Pb2GeSi3C6 (P31m)

This crystal was modelled from SnSiC2 (P3m1; itself made from SiC by substitution) by replacing Sn by Ge, then replacing 66.7% of the Ge by Pb in an ordered pattern.

The geometry is from PBEsol (our DFT code, 420 eV cutoff) under symmetry constraints. Single-point runs followed with the hybrid HSE06@PBE (GPAW). Values from the machine-learned potential MACE-MPA-0 follow a separate relaxation.

Computing times, on virtual CPUs of a shared Intel Xeon (Granite Rapids) server
Method | k-points | One run
PBEsol (our DFT code) | 5×6×6 | 88 s on 1 CPU
LAK (VASP) | 5×6×6 | not given
HSE06@PBE (GPAW) | 3×3×3 | not given
MACE-MPA-0 | n/a | under 1 s on 1 CPU
One run is the wall time to compute the 12-atom cell from scratch, at fixed geometry with those k-points, plus any analysis of its bands, orbitals and charges, which differs between methods.

The HSE06@PBE k-mesh misses a band edge, which was reached by a step of 0.62 eV along the PBEsol bands. Spin-orbit coupling is left out of the properties listed below, though the crystal holds Pb. The formation energy's elemental references include diamond-cubic C.

data_Pb2GeSi3C6
_symmetry_space_group_name_H-M 'P31m'
_symmetry_Int_Tables_number 157
_cell_length_a 5.718
_cell_length_b 5.718
_cell_length_c 5.471
_cell_angle_alpha 90
_cell_angle_beta 90
_cell_angle_gamma 120
loop_
_atom_site_label
_atom_site_fract_x
_atom_site_fract_y
_atom_site_fract_z
C1 0 0 0.1301
C2 0.3333 0.6667 0.0828
C3 0 0.3023 0.6558
Si1 0 0.3259 0.9959
Ge1 0 0 0.5064
Pb1 0.3333 0.6667 0.4964

Property | Method and value
Band gap (eV) | PBEsol gives 1.18, HSE06@PBE gives 2.07
Formation energy (eV/atom) | PBEsol gives 0.574, MACE-MPA-0 gives 0.543
Volume per atom (Å³) | PBEsol gives 12.91, MACE-MPA-0 gives 13.66
Mean static permittivity | PBEsol gives 13.5

In PBEsol the gap is indirect; the valence edge is mainly C p.

At 0 K, PBEsol finds no imaginary vibration at the zone centre. In PBEsol it is unstable against its elements.